Monoclinic Lu4Si3GeO14 from first principles

Lu4Si3GeO14 was derived from Y2Si2O7 (P21/m) by replacing 25% of the Si by Ge in an ordered pattern, then replacing Y by Lu.

We optimised the atoms and lattice with plane-wave r2SCAN in our DFT code, keeping the symmetry. We then ran the hybrid HSE06 (our DFT code) on the result. For comparison we relaxed it with PBEsol (our DFT code).

Computing times, on virtual CPUs of a shared AMD EPYC server
Method | k-points | One run
r2SCAN (our DFT code) | 4×3×3 | 83 s on 1 CPU
PBEsol (our DFT code) | 4×3×3 | 56 s on 1 CPU
r2SCAN+rVV10 (our DFT code) | 4×3×3 | 1.7 min on 4 CPUs
HSE06 (our DFT code) | 2×2×2 | 65 s on 1 CPU
DD-r2SCANH (VASP) | 2×2×2 | not given
HSE06+BSE (VASP) | 4×3×3 | not given
One run is the wall time to compute the 22-atom cell from scratch, at fixed geometry with those k-points, plus any analysis of its bands, orbitals and charges, which differs between methods. One run of DD-r2SCANH (VASP) leaves out the run for its permittivity. The time of a method with +BSE in its name includes its semilocal bands and screening, but not the run whose gap it borrows.

Monoclinic, Pm (No. 6), with a = 5.042 Å, b = 7.930 Å, c = 7.311 Å, β = 109.8°
O 1b (0.429, 1/2, 0.183), 1a (0.577, 0, 0.820), 1b (0.907, 1/2, 0.699), 1a (0.070, 0, 0.310), 1b (0.999, 1/2, 0.326), 1a (0.009, 0, 0.665), 2c (0.218, 0.168, 0.969), 2c (0.778, 0.331, 0.028), 2c (0.336, 0.312, 0.594), 2c (0.667, 0.172, 0.404)
Ge 1b (0.158, 1/2, 0.586)
Si 1a (0.846, 0, 0.423), 1b (0.711, 1/2, 0.127), 1a (0.291, 0, 0.870)
Lu 2c (0.232, 0.259, 0.251), 2c (0.771, 0.236, 0.750)

At 0 K, r2SCAN finds no imaginary vibration at the zone centre.

Band gap (eV): r2SCAN gives 5.05, HSE06 gives 6.27, PBEsol gives 4.26
Formation energy (eV/atom): r2SCAN gives −3.289, PBEsol gives −3.080
Volume per atom (Å³): r2SCAN gives 12.50, PBEsol gives 12.44
Mean static permittivity: r2SCAN gives 9.7, PBEsol gives 10.3
Harmonic-mean electron mass (m_e): r2SCAN gives 0.514

In r2SCAN the gap is indirect; the valence edge is mainly O p. The hybrid DD-r2SCANH in the program VASP disagrees on the band gap, giving 7.91 eV. TASK in the program GPAW has no result, as it didn't converge within the allowed steps.